Relaxed structures: Si2N2O

The amount of Bi in Si2N2O was varied, by putting it in place of one Si atom in cells of 30, 20 and 10 atoms. In each cell the atoms and the lattice relaxed.

Bi substituting for Si in Si2N2O (Cmc21), 8.33% Bi, spin-polarized, relaxed in PBE (GPAW):
30
Lattice="-4.5349 -2.827 4.9191 4.6787 -2.8292 5.0495 0.0701 5.5838 4.9436" pbc="T T T"
O 0.113 -1.044 3.279
Si -1.488 -0.843 3.685
Si 1.655 -0.911 3.905
N -1.602 -0.616 5.385
N 1.675 -0.796 5.646
O 4.158 -1.322 5.666
Si 2.781 -1.985 6.285
Bi -3.117 -1.834 6.333
Si -1.415 0.856 6.279
O 0.149 1.381 6.265
Si 1.702 0.814 6.391
N -1.946 0.53 7.938
N 2.649 -2.175 8.006
N 2.247 0.608 8.049
N -2.384 3.402 7.989
N 2.646 3.39 8.091
N -2.234 -2.259 8.257
O 0.21 -1.083 8.635
Si -2.803 1.839 8.745
Si -1.403 -0.902 8.87
Si 1.827 -0.886 8.857
Si 3.131 1.89 8.852
N -2.351 1.882 10.405
N 2.649 2.014 10.535
N -1.786 -0.822 10.561
N 2.242 -0.769 10.554
O 0.179 1.021 11.183
Si -1.447 0.715 11.322
Si 1.795 0.728 11.353
O 0.231 -1.189 13.593

Bi substituting for Si in Si2N2O (Cmc21), 12.5% Bi, spin-polarized, relaxed in PBE (GPAW):
20
Lattice="-0.0096 -5.5984 0.0495 -4.7847 2.8352 -5.1283 4.5421 2.851 -4.8972" pbc="T T T"
O -0.726 1.5 -9.411
N -2.214 0.734 -7.031
N -2.668 3.524 -6.994
N 2.359 3.362 -6.879
O -0.069 -0.965 -6.63
N 2.233 0.541 -6.626
Si -1.695 -0.765 -6.279
Si -3.073 1.997 -6.184
Si 1.496 -0.894 -6.032
Si 2.99 1.946 -5.982
N -1.821 -0.583 -4.567
N -2.653 2.026 -4.515
N 1.551 -0.769 -4.282
N 2.468 2.061 -4.326
Si -1.645 0.893 -3.657
Si 2.673 -1.941 -3.623
Bi -3.356 -1.723 -3.556
O -0.063 1.366 -3.617
Si 1.502 0.837 -3.524
O 0.079 -1.028 -1.278

Bi substituting for Si in Si2N2O (Cmc21), 25% Bi, spin-polarized, relaxed in PBE (GPAW):
10
Lattice="0.2431 -0.0232 5.1006 4.7796 -2.838 0.236 4.7805 2.8402 0.2096" pbc="T T T"
N 7.836 -0.691 0.892
N 6.563 1.773 0.917
O 4.395 -1.131 1.124
Si 7.821 0.843 1.685
Bi 6.297 -1.906 1.864
N 7.554 0.513 3.42
N 2.624 0.518 3.556
O 5.138 1.89 3.727
Si 3.489 1.94 4.05
Si 1.955 -1.004 4.081
